Ru2CoIrSi8 (R3m)

Ru2CoIrSi8 was modelled from Ru2CoNiSi8 (R3m; itself made from CoSi2 by substitution) by replacing Ni by Pt, then replacing Pt by Ir.

Method
We optimised the atoms and lattice with plane-wave PBEsol in VASP, keeping the symmetry. For comparison we relaxed it with the machine-learned potential SevenNet-l3i5.

Computing times, on virtual CPUs of a shared server
Method | k-points | One run
PBEsol (VASP) | 9×9×9 | 3 min on 4 CPUs
SevenNet-l3i5 | n/a | under 1 s on 1 CPU
One run is the wall time to compute the 12-atom cell from scratch, at fixed geometry with those k-points, plus any analysis of its bands, orbitals and charges, which differs between methods.

A machine-learned potential finds that this structure, once disturbed, distorts and gains at least 61 meV per atom. The density of states is a broadened average over interpolated bands, and can be 20% or more from the value at the Fermi level itself. The properties listed below are for a state with no moment on Co.

Structure
The crystal is trigonal (R3m). Its primitive cell in extended XYZ format, in Å:
12
Lattice="1.8999 3.2907 0 -1.8999 3.2907 0 0 -2.1938 13.7205" pbc="T T T"
Si 0 4.388 11.067
Si 0 0 12.545
Si 0 0 8.038
Si 0 2.194 9.49
Si 0 2.194 4.52
Si 0 4.388 5.884
Si 0 4.388 0.969
Si 0 0 2.377
Co 0 0 10.299
Ir 0 4.388 13.592
Ru 0 2.194 6.987
Ru 0 4.388 3.414

Stability
At 0 K, SevenNet-l3i5 finds almost no stiffness against one strain.

Properties
Property | PBEsol | SevenNet-l3i5
Formation energy (eV/atom) | −0.441 | −0.444
Volume per atom (Å³) | 14.30 | 14.49
Density of states within 0.4 eV of E_F (states/eV per atom) | 0.42 | n/a

It has no band gap in PBEsol.